Orthorhombic Ta4TiNb4 from first principles

Ta4TiNb4 was built from Ta5Nb4 (Fmmm) by replacing 20% of the Ta by Ti in an ordered pattern.

We optimised the atoms and lattice with plane-wave r2SCAN in our DFT code, keeping the symmetry. For comparison we relaxed it with the hybrid HSE06 (our DFT code), PBEsol (our DFT code) and the machine-learned potential PET-MAD-S 1.6.

Computing times, on virtual CPUs of a shared Intel Xeon server
Method | k-points | One run
r2SCAN (our DFT code) | 7×7×7 | 2.5 min on 1 CPU
r2SCAN (VASP) | 7×7×7 | not given
PBEsol (our DFT code) | 7×7×7 | 75 s on 1 CPU
MS-B86bl (VASP) | 7×7×7 | not given
r2SCAN+D3(BJ) (our DFT code) | 7×7×7 | 95 s on 1 CPU
HSE06 (our DFT code) | 7×7×7 | 2.6 min on 8 CPUs
PET-MAD-S 1.6 | n/a | under 1 s on 1 CPU
One run is the wall time to compute the 9-atom cell from scratch, at fixed geometry with those k-points, plus any analysis of its bands, orbitals and charges, which differs between methods.

HSE06 tends to make a metal's bands too wide and its moments too large, so a GGA is often nearer to measurement. The density of states is a broadened average over interpolated bands, and can be 20% or more from the value at the Fermi level itself.

Orthorhombic, Fmmm (No. 69), with a = 4.650 Å, b = 9.886 Å, c = 14.034 Å
Nb 16m (0, 0.169, 0.1656)
Ti 4a (0, 0, 0)
Ta 8h (0, 0.333, 0), 8i (0, 0, 0.3327)

At 0 K, PBEsol finds no imaginary vibration at the zone centre. In r2SCAN it is unstable against its elements.

Property | r2SCAN | HSE06 | PBEsol | PET-MAD-S 1.6
Formation energy (eV/atom) | 0.021 | 0.029 | 0.016 | 0.006
Volume per atom (Å³) | 17.92 | 17.86 | 17.47 | 18.09
Bulk modulus (GPa) | n/a | n/a | n/a | 120
Density of states within 0.4 eV of E_F (states/eV per atom) | 1.39 | 1.17 | 1.44 | n/a

It has no band gap in r2SCAN, and the states at the Fermi level are mainly Ta d and Nb d. It has none in HSE06 either.